Relaxed structures: Mg4Pt5Sn6

One point defect at a time was put into Mg4Pt5Sn6: Mg vacancy (site 4 of 4); Pt vacancy (site 1 of 5); Mg-on-Pt antisite (site 4 of 5). The perfect cell has 45 atoms. Its lattice was held, and the atoms relaxed.

Mg4Pt5Sn6 (Cm), relaxed in r2SCAN:
{"group": "Cm", "cell": {"a": 7.738, "b": 4.467, "c": 18.509, "beta": 98.01}, "sites": [["Mg", "2a", 0.1005, 0.5, 0.8028], ["Mg", "2a", 0.2014, 0, 0.6042], ["Mg", "2a", 0.302, 0.5, 0.4053], ["Mg", "2a", 0.4991, 0.5, 0.9981], ["Pt", "2a", 0.0513, 0.5, 0.654], ["Pt", "2a", 0.152, 0, 0.4559], ["Pt", "2a", 0.2508, 0.5, 0.2505], ["Pt", "2a", 0.3502, 0, 0.0509], ["Pt", "2a", 0.4501, 0.5, 0.8513], ["Sn", "2a", 0.0018, 0.5, 0.5052], ["Sn", "2a", 0.1035, 0, 0.3091], ["Sn", "2a", 0.1978, 0.5, 0.0939], ["Sn", "2a", 0.3002, 0, 0.9017], ["Sn", "2a", 0.4007, 0.5, 0.7027], ["Sn", "2a", 0.4008, 0, 0.2009]]}

Mg4Pt5Sn6 (Cm), relaxed in PBEsol:
{"group": "Cm", "cell": {"a": 7.715, "b": 4.454, "c": 18.46, "beta": 98.01}, "sites": [["Mg", "2a", 0.1005, 0.5, 0.8027], ["Mg", "2a", 0.2014, 0, 0.6043], ["Mg", "2a", 0.3019, 0.5, 0.4051], ["Mg", "2a", 0.4993, 0.5, 0.9982], ["Pt", "2a", 0.0512, 0.5, 0.6539], ["Pt", "2a", 0.152, 0, 0.4559], ["Pt", "2a", 0.2507, 0.5, 0.2504], ["Pt", "2a", 0.3503, 0, 0.0509], ["Pt", "2a", 0.4502, 0.5, 0.8513], ["Sn", "2a", 0.0017, 0.5, 0.5052], ["Sn", "2a", 0.1033, 0, 0.3089], ["Sn", "2a", 0.1981, 0.5, 0.0944], ["Sn", "2a", 0.3003, 0, 0.9017], ["Sn", "2a", 0.4006, 0.5, 0.7027], ["Sn", "2a", 0.4008, 0, 0.201]]}

Mg4Pt5Sn6 (Cm), relaxed in r2SCAN+D3(BJ):
{"group": "Cm", "cell": {"a": 7.698, "b": 4.445, "c": 18.405, "beta": 98.01}, "sites": [["Mg", "2a", 0.1005, 0.5, 0.8028], ["Mg", "2a", 0.2014, 0, 0.6043], ["Mg", "2a", 0.302, 0.5, 0.4053], ["Mg", "2a", 0.4991, 0.5, 0.9982], ["Pt", "2a", 0.0513, 0.5, 0.654], ["Pt", "2a", 0.1521, 0, 0.456], ["Pt", "2a", 0.2508, 0.5, 0.2506], ["Pt", "2a", 0.3501, 0, 0.0508], ["Pt", "2a", 0.45, 0.5, 0.8513], ["Sn", "2a", 0.0018, 0.5, 0.5052], ["Sn", "2a", 0.1035, 0, 0.3091], ["Sn", "2a", 0.1978, 0.5, 0.094], ["Sn", "2a", 0.3001, 0, 0.9016], ["Sn", "2a", 0.4007, 0.5, 0.7026], ["Sn", "2a", 0.4008, 0, 0.2009]]}

A neutral Mg vacancy (site 4 of 4) in Mg4Pt5Sn6 (Cm), 45-atom cell, relaxed in r2SCAN:
44
Lattice="0 -7.7379 0 -6.7012 3.8689 0 2.2337 -1.2896 -18.3289" pbc="T T T"
Pt -4.468 -2.576 -17.412
Pt -0.003 -2.581 -17.412
Pt -2.232 1.289 -17.405
Sn -2.236 -3.87 -16.61
Sn -4.468 0.003 -16.61
Sn 0.001 -0.001 -16.608
Sn -4.466 -2.576 -14.653
Sn -0.002 -2.582 -14.653
Sn -2.226 1.285 -14.647
Pt -2.235 -3.873 -13.722
Pt -4.465 0.003 -13.722
Pt 0.008 -0.005 -13.719
Sn 0.003 -5.16 -12.65
Sn -2.231 -1.291 -12.65
Sn -4.465 2.578 -12.644
Mg -2.219 -3.862 -10.876
Mg -4.466 -0.016 -10.876
Mg -0.012 0.007 -10.876
Pt 0.002 -5.158 -9.955
Pt -2.233 -1.292 -9.955
Pt -4.464 2.577 -9.978
Sn -4.468 -2.628 -9.029
Sn 0.042 -2.554 -9.029
Sn -2.27 1.311 -9.031
Mg -0.001 -5.158 -7.261
Mg -2.235 -1.289 -7.261
Pt -0.04 -2.601 -6.328
Pt -4.468 -2.533 -6.328
Pt -2.196 1.268 -6.331
Sn -2.279 -3.895 -5.486
Sn 0.043 -0.025 -5.488
Sn -4.468 0.052 -5.486
Mg -4.47 -2.567 -3.614
Mg -0.012 -2.583 -3.614
Mg -2.228 1.286 -3.616
Pt -2.239 -3.87 -2.746
Pt -4.469 0.005 -2.746
Pt 0.001 0 -2.748
Sn -0.002 -5.157 -1.821
Sn -2.236 -1.289 -1.821
Sn -4.469 2.58 -1.82
Mg -2.237 -3.869 -0.05
Mg -4.469 0.003 -0.05
Mg -0.001 0.001 -0.049

A neutral Mg vacancy (site 4 of 4) in Mg4Pt5Sn6 (Cm), 45-atom cell, relaxed in PBEsol:
44
Lattice="0 -7.715 0 -6.6814 3.8575 0 2.2271 -1.2858 -18.2798" pbc="T T T"
Pt -4.454 -2.569 -17.366
Pt -0.002 -2.573 -17.366
Pt -2.225 1.285 -17.362
Sn -2.229 -3.859 -16.557
Sn -4.454 0.002 -16.557
Sn 0.001 -0.001 -16.556
Sn -4.453 -2.569 -14.612
Sn -0.001 -2.574 -14.612
Sn -2.22 1.282 -14.607
Pt -2.228 -3.861 -13.688
Pt -4.452 0.002 -13.688
Pt 0.007 -0.004 -13.685
Sn 0.003 -5.144 -12.62
Sn -2.225 -1.288 -12.62
Sn -4.452 2.57 -12.616
Mg -2.212 -3.851 -10.851
Mg -4.452 -0.017 -10.851
Mg -0.012 0.007 -10.851
Pt -4.452 2.57 -9.952
Pt 0.002 -5.143 -9.927
Pt -2.226 -1.288 -9.927
Sn -4.455 -2.624 -9.001
Sn 0.045 -2.545 -9.001
Sn -2.267 1.309 -9.003
Mg -0.002 -5.142 -7.238
Mg -2.229 -1.285 -7.238
Pt -0.047 -2.597 -6.31
Pt -4.456 -2.518 -6.31
Pt -2.185 1.261 -6.313
Sn -2.284 -3.89 -5.475
Sn 0.053 -0.031 -5.477
Sn -4.455 0.066 -5.475
Mg -4.457 -2.555 -3.607
Mg -0.016 -2.578 -3.607
Mg -2.217 1.28 -3.608
Pt -2.234 -3.859 -2.741
Pt -4.456 0.007 -2.741
Pt 0.003 -0.001 -2.742
Sn -0.002 -5.142 -1.817
Sn -2.23 -1.285 -1.817
Sn -4.456 2.572 -1.817
Mg -2.229 -3.858 -0.049
Mg -4.455 0.002 -0.049
Mg -0.001 0.001 -0.048

A neutral Pt vacancy (site 1 of 5) in Mg4Pt5Sn6 (Cm), 45-atom cell, relaxed in r2SCAN:
44
Lattice="0 -7.7379 0 -6.7012 3.8689 0 2.2337 -1.2896 -18.3289" pbc="T T T"
Pt -4.451 -2.568 -17.417
Pt -0.019 -2.569 -17.422
Pt -2.235 1.27 -17.417
Sn 0.006 -7.734 -16.618
Sn -2.234 -3.876 -16.618
Sn -4.478 0.006 -16.62
Sn -4.458 -2.579 -14.655
Sn -0.002 -2.578 -14.659
Sn -2.229 1.281 -14.655
Pt 0.011 -7.737 -13.743
Pt -2.229 -3.879 -13.743
Pt -4.469 0.001 -13.744
Sn 0.005 -5.16 -12.667
Sn -2.232 -1.291 -12.669
Sn -4.464 2.576 -12.667
Mg -2.231 -3.871 -10.899
Mg -4.466 -0.001 -10.893
Mg 0.003 -0.002 -10.899
Pt -4.466 -5.155 -9.972
Pt -0.003 -5.162 -9.972
Pt -2.229 -1.293 -9.972
Sn -4.466 -2.576 -9.047
Sn 0.003 -2.581 -9.044
Sn -2.236 1.287 -9.047
Mg -0.016 -5.165 -7.252
Mg -4.47 -5.142 -7.252
Mg -2.219 -1.298 -7.25
Pt -4.47 -2.564 -6.313
Pt 0.015 -2.588 -6.309
Pt -2.248 1.284 -6.313
Sn -4.468 0 -5.481
Sn -2.236 -3.865 -5.443
Sn -0.004 0 -5.443
Mg 0.043 -2.604 -3.59
Mg -4.469 -2.523 -3.591
Mg -2.283 1.263 -3.591
Pt -0.002 -7.733 -2.723
Pt -2.239 -3.87 -2.723
Sn -0.052 -5.182 -1.8
Sn -4.473 -5.102 -1.8
Sn -2.188 -1.316 -1.802
Mg -4.468 0.001 -0.129
Mg -0.002 -7.736 -0.021
Mg -2.236 -3.868 -0.021

A neutral Pt vacancy (site 1 of 5) in Mg4Pt5Sn6 (Cm), 45-atom cell, relaxed in PBEsol:
44
Lattice="0 -7.715 0 -6.6814 3.8575 0 2.2271 -1.2858 -18.2798" pbc="T T T"
Pt -4.436 -2.561 -17.372
Pt -0.019 -2.56 -17.377
Pt -2.227 1.264 -17.372
Sn 0.008 -7.711 -16.567
Sn -2.227 -3.866 -16.567
Sn -4.465 0.006 -16.57
Sn -4.445 -2.571 -14.616
Sn -0.003 -2.57 -14.619
Sn -2.223 1.277 -14.616
Pt 0.011 -7.714 -13.709
Pt -2.222 -3.867 -13.709
Pt -4.457 0.001 -13.71
Sn 0.004 -5.144 -12.636
Sn -2.226 -1.287 -12.639
Sn -4.451 2.568 -12.636
Mg -2.224 -3.859 -10.874
Mg -4.453 0 -10.869
Mg 0.003 -0.002 -10.874
Pt -4.453 -5.14 -9.943
Pt -0.002 -5.146 -9.943
Pt -2.223 -1.288 -9.944
Sn -4.453 -2.569 -9.022
Sn 0.003 -2.573 -9.02
Sn -2.229 1.283 -9.022
Mg -4.457 -5.128 -7.229
Mg -0.014 -5.149 -7.229
Mg -2.214 -1.294 -7.228
Pt -4.457 -2.556 -6.294
Pt 0.015 -2.58 -6.291
Pt -2.243 1.281 -6.294
Sn -2.229 -3.853 -5.427
Sn -4.455 0 -5.447
Sn -0.005 0 -5.427
Mg 0.053 -2.602 -3.575
Mg -4.456 -2.504 -3.576
Mg -2.287 1.254 -3.576
Pt -0.002 -7.71 -2.721
Pt -2.232 -3.858 -2.721
Sn -0.046 -5.164 -1.799
Sn -4.459 -5.094 -1.799
Sn -2.187 -1.309 -1.801
Mg -4.455 0 -0.143
Mg -0.001 -7.714 -0.024
Mg -2.229 -3.857 -0.024

A neutral Mg-on-Pt antisite (site 4 of 5) in Mg4Pt5Sn6 (Cm), 45-atom cell, relaxed in r2SCAN:
45
Lattice="0 -7.7379 0 -6.7012 3.8689 0 2.2337 -1.2896 -18.3289" pbc="T T T"
Pt -4.47 -2.577 -17.381
Mg -0.002 -2.578 -17.446
Pt -2.236 1.291 -17.381
Sn -0.002 -7.701 -16.527
Sn -2.267 -3.885 -16.527
Sn -4.441 -0.015 -16.526
Sn -4.464 -2.581 -14.616
Sn -2.23 1.288 -14.616
Sn 0.004 -2.582 -14.536
Pt 0.004 -7.724 -13.695
Pt -2.244 -3.879 -13.695
Pt -4.449 -0.011 -13.694
Sn 0.002 -5.157 -12.623
Sn -2.229 -1.292 -12.623
Sn -4.467 2.577 -12.623
Mg 0.005 -7.737 -10.871
Mg -2.232 -3.873 -10.871
Mg -4.464 -0.002 -10.87
Pt -4.463 -5.159 -9.95
Pt 0.003 -5.162 -9.95
Pt -2.232 -1.291 -9.95
Sn -4.465 -2.579 -9.071
Sn 0 -2.579 -9.079
Sn -2.232 1.288 -9.071
Mg -4.467 -5.157 -7.249
Mg -0.001 -5.159 -7.249
Mg -2.234 -1.289 -7.246
Pt -2.236 -6.445 -6.356
Pt -4.471 -2.579 -6.356
Pt 0.002 -2.58 -6.358
Sn -2.236 -3.865 -5.478
Sn -4.468 0 -5.477
Sn -0.004 0 -5.478
Mg -2.236 -6.436 -3.646
Mg -4.479 -2.583 -3.646
Mg 0.009 -2.585 -3.648
Pt 0.001 -7.736 -2.761
Pt -2.235 -3.871 -2.761
Pt -4.472 0.003 -2.757
Sn -4.471 -5.156 -1.854
Sn -0.004 -5.157 -1.854
Sn -2.236 -1.288 -1.947
Mg -2.236 -4.055 -0.111
Mg -6.541 -3.774 -0.111
Mg -4.631 0.095 -0.11

A neutral Mg-on-Pt antisite (site 4 of 5) in Mg4Pt5Sn6 (Cm), 45-atom cell, relaxed in PBEsol:
45
Lattice="0 -7.715 0 -6.6814 3.8575 0 2.2271 -1.2858 -18.2798" pbc="T T T"
Mg -0.001 -2.571 -17.412
Pt -4.456 -2.57 -17.332
Pt -2.229 1.286 -17.332
Sn -0.002 -7.678 -16.474
Sn -2.26 -3.875 -16.474
Sn -4.426 -0.016 -16.473
Sn -4.451 -2.574 -14.57
Sn -2.224 1.284 -14.57
Sn 0.004 -2.574 -14.5
Pt 0.004 -7.702 -13.659
Pt -2.236 -3.867 -13.659
Pt -4.437 -0.01 -13.658
Sn 0.002 -5.142 -12.591
Sn -2.222 -1.289 -12.59
Sn -4.455 2.569 -12.591
Mg 0.004 -7.714 -10.844
Mg -2.226 -3.861 -10.844
Mg -4.451 -0.002 -10.844
Pt -4.45 -5.144 -9.921
Pt 0.002 -5.147 -9.921
Pt -2.226 -1.287 -9.921
Sn 0 -2.572 -9.055
Sn -4.452 -2.571 -9.047
Sn -2.226 1.284 -9.047
Mg -4.455 -5.142 -7.228
Mg -0.002 -5.144 -7.228
Mg -2.228 -1.285 -7.225
Pt -2.23 -6.426 -6.341
Pt -4.458 -2.571 -6.341
Pt 0.001 -2.572 -6.343
Sn -2.23 -3.853 -5.464
Sn -4.455 0 -5.463
Sn -0.005 0 -5.464
Mg -2.229 -6.416 -3.64
Mg -4.467 -2.576 -3.64
Mg 0.01 -2.578 -3.641
Pt 0.002 -7.713 -2.756
Pt -2.228 -3.86 -2.756
Pt -4.459 0.003 -2.751
Sn -2.229 -1.285 -1.953
Sn -4.457 -5.141 -1.847
Sn -0.003 -5.142 -1.847
Mg -2.229 -4.039 -0.109
Mg -6.525 -3.765 -0.109
Mg -4.614 0.092 -0.107

A neutral Mg-on-Pt antisite (site 4 of 5) in Mg4Pt5Sn6 (Cm), 45-atom cell, relaxed in r2SCAN+D3(BJ):
45
Lattice="0 -7.6984 0 -6.667 3.8492 0 2.2223 -1.2831 -18.2254" pbc="T T T"
Mg -0.002 -2.565 -17.356
Pt -4.447 -2.564 -17.284
Pt -2.225 1.284 -17.284
Sn -0.002 -7.67 -16.438
Sn -2.248 -3.862 -16.438
Sn -4.425 -0.011 -16.438
Sn -4.441 -2.568 -14.536
Sn 0.004 -2.568 -14.467
Sn -2.219 1.281 -14.536
Pt 0.004 -7.685 -13.617
Pt -2.232 -3.859 -13.617
Pt -4.427 -0.01 -13.617
Sn 0.002 -5.131 -12.553
Sn -2.217 -1.286 -12.553
Sn -4.445 2.563 -12.553
Mg 0.004 -7.698 -10.811
Mg -2.22 -3.853 -10.811
Mg -4.441 -0.002 -10.811
Pt -4.44 -5.133 -9.893
Pt 0.003 -5.136 -9.893
Pt -2.22 -1.284 -9.893
Sn -4.442 -2.566 -9.02
Sn 0.001 -2.566 -9.027
Sn -2.221 1.281 -9.02
Mg -4.445 -5.131 -7.206
Mg -0.001 -5.133 -7.206
Mg -2.223 -1.283 -7.204
Pt -2.224 -6.413 -6.319
Pt -4.448 -2.566 -6.319
Pt 0.001 -2.567 -6.32
Sn -2.224 -3.846 -5.446
Sn -4.445 0 -5.445
Sn -0.004 0 -5.446
Mg -2.225 -6.403 -3.623
Mg -4.457 -2.57 -3.623
Mg 0.009 -2.571 -3.625
Pt 0.001 -7.697 -2.744
Pt -2.223 -3.851 -2.744
Pt -4.449 0.003 -2.74
Sn -2.225 -1.282 -1.932
Sn -4.448 -5.13 -1.84
Sn -0.004 -5.131 -1.84
Mg -2.225 -4.025 -0.105
Mg -6.516 -3.759 -0.105
Mg -4.6 0.09 -0.103
